Relaxed structures: Au5Ag2Al

Films of Au5Ag2Al with (100) faces were cut to different thicknesses. Each has the bulk's composition, and bare surfaces. Indices refer to the conventional cell of the ordered crystal (Pbam). The in-plane lattice was held at the bulk's, and all atoms relaxed.

The (100) surface of Au5Ag2Al (Pbam), 5.6 Å film, relaxed in PBEsol:
16
Lattice="11.1777 0 0 0 4.2527 0 0 0 18.0269" pbc="T T F"
Ag 4.083 0 6.83
Au 1.233 0 6.86
Au 8.559 2.126 7.375
Al 11.172 2.126 7.472
Au 2.646 2.126 7.837
Au 5.498 2.126 7.892
Ag 7.11 0 8.245
Au 9.998 0 8.393
Au 4.409 0 9.634
Ag 1.521 0 9.782
Au 11.087 2.126 10.134
Au 8.235 2.126 10.19
Al 5.584 2.126 10.555
Au 2.97 2.126 10.652
Au 6.822 0 11.167
Ag 9.672 0 11.197

The (100) surface of Au5Ag2Al (Pbam), 8.4 Å film, relaxed in PBEsol:
24
Lattice="11.1777 0 0 0 4.2527 0 0 0 20.8301" pbc="T T F"
Ag 4.104 0 6.684
Au 1.284 0 6.803
Au 8.65 2.126 7.403
Al 0.123 2.126 7.635
Au 5.612 2.126 7.746
Au 2.758 2.126 7.877
Ag 7.198 0 8.427
Au 10.086 0 8.442
Au 4.46 0 9.44
Ag 1.584 0 9.595
Au 8.183 2.126 10.117
Au 0 2.126 10.415
Al 5.589 2.126 10.415
Au 2.995 2.126 10.713
Ag 9.593 0 11.235
Au 6.718 0 11.39
Au 1.091 0 12.388
Ag 3.98 0 12.403
Au 8.42 2.126 12.953
Au 5.566 2.126 13.084
Al 11.055 2.126 13.195
Au 2.528 2.126 13.427
Au 9.893 0 14.027
Ag 7.073 0 14.146

The (100) surface of Au5Ag2Al (Pbam), 11.2 Å film, relaxed in PBEsol:
32
Lattice="11.1777 0 0 0 4.2527 0 0 0 23.6333" pbc="T T F"
Au 1.305 0 6.727
Ag 4.158 0 6.7
Au 8.638 2.126 7.415
Al 0.104 2.126 7.535
Au 5.607 2.126 7.843
Au 2.757 2.126 7.853
Ag 7.191 0 8.436
Au 10.084 0 8.453
Ag 1.56 0 9.491
Au 4.409 0 9.465
Au 8.054 2.126 10.123
Au 11.081 2.126 10.302
Al 5.45 2.126 10.571
Au 2.856 2.126 10.749
Ag 9.526 0 11.291
Au 6.642 0 11.42
Au 1.053 0 12.213
Ag 3.937 0 12.343
Au 8.445 2.126 12.884
Al 11.039 2.126 13.062
Au 5.492 2.126 13.331
Au 2.465 2.126 13.51
Ag 7.149 0 14.142
Au 9.998 0 14.168
Ag 1.602 0 15.197
Au 4.495 0 15.18
Au 0.019 2.126 15.79
Au 8.345 2.126 15.78
Al 5.693 2.126 16.099
Au 3.049 2.126 16.218
Au 6.894 0 16.906
Ag 9.747 0 16.933

The (100) surface of Au5Ag2Al (Pbam), 14.0 Å film, relaxed in PBEsol:
40
Lattice="11.1777 0 0 0 4.2527 0 0 0 26.4365" pbc="T T F"
Ag 4.15 0 6.633
Au 1.287 0 6.739
Au 8.653 2.126 7.446
Al 0.113 2.126 7.605
Au 5.635 2.126 7.75
Au 2.772 2.126 7.81
Ag 7.2 0 8.478
Au 10.09 0 8.511
Au 4.443 0 9.382
Ag 1.586 0 9.489
Au 8.136 2.126 10.163
Au 11.14 2.126 10.38
Al 5.534 2.126 10.456
Au 2.915 2.126 10.704
Ag 9.587 0 11.345
Au 6.705 0 11.448
Au 1.119 0 12.217
Ag 3.991 0 12.219
Au 8.559 2.126 12.926
Al 0 2.126 13.218
Au 5.589 2.126 13.218
Au 2.619 2.126 13.511
Ag 7.187 0 14.218
Au 10.059 0 14.22
Au 4.472 0 14.989
Ag 1.591 0 15.091
Au 8.262 2.126 15.732
Al 5.643 2.126 15.981
Au 0.038 2.126 16.056
Au 3.042 2.126 16.274
Ag 9.592 0 16.947
Au 6.735 0 17.055
Au 1.088 0 17.926
Ag 3.978 0 17.958
Au 8.406 2.126 18.627
Au 5.543 2.126 18.687
Al 11.064 2.126 18.831
Au 2.525 2.126 18.99
Au 9.89 0 19.697
Ag 7.027 0 19.803
